Relaxed structures: CsI

Hydrostatic pressure was applied to CsI. The atoms and the lattice relaxed at each pressure.

CsI (Pm-3m), at 2 GPa, relaxed in PBEsol+D3(BJ) (GPAW):
{"group": "Pm-3m", "cell": {"a": 4.261}, "sites": [["Cs", "1a", 0, 0, 0], ["I", "1b", 0.5, 0.5, 0.5]]}

CsI (Pm-3m), at 4 GPa, relaxed in r2SCAN (VASP):
{"group": "Pm-3m", "cell": {"a": 4.32}, "sites": [["Cs", "1a", 0, 0, 0], ["I", "1b", 0.5, 0.5, 0.5]]}

CsI (Pm-3m), at 4 GPa, relaxed in PBEsol+D3(BJ) (GPAW):
{"group": "Pm-3m", "cell": {"a": 4.169}, "sites": [["Cs", "1a", 0, 0, 0], ["I", "1b", 0.5, 0.5, 0.5]]}

CsI (Pm-3m), at 4 GPa, relaxed in SCAN (GPAW):
{"group": "Pm-3m", "cell": {"a": 4.314}, "sites": [["Cs", "1a", 0, 0, 0], ["I", "1b", 0.5, 0.5, 0.5]]}

CsI (Pm-3m), at 8 GPa, relaxed in r2SCAN (VASP):
{"group": "Pm-3m", "cell": {"a": 4.172}, "sites": [["Cs", "1a", 0, 0, 0], ["I", "1b", 0.5, 0.5, 0.5]]}

CsI (Pm-3m), at 8 GPa, relaxed in PBEsol+D3(BJ) (GPAW):
{"group": "Pm-3m", "cell": {"a": 4.043}, "sites": [["Cs", "1a", 0, 0, 0], ["I", "1b", 0.5, 0.5, 0.5]]}

CsI (Pm-3m), at 8 GPa, relaxed in SCAN (GPAW):
{"group": "Pm-3m", "cell": {"a": 4.168}, "sites": [["Cs", "1a", 0, 0, 0], ["I", "1b", 0.5, 0.5, 0.5]]}
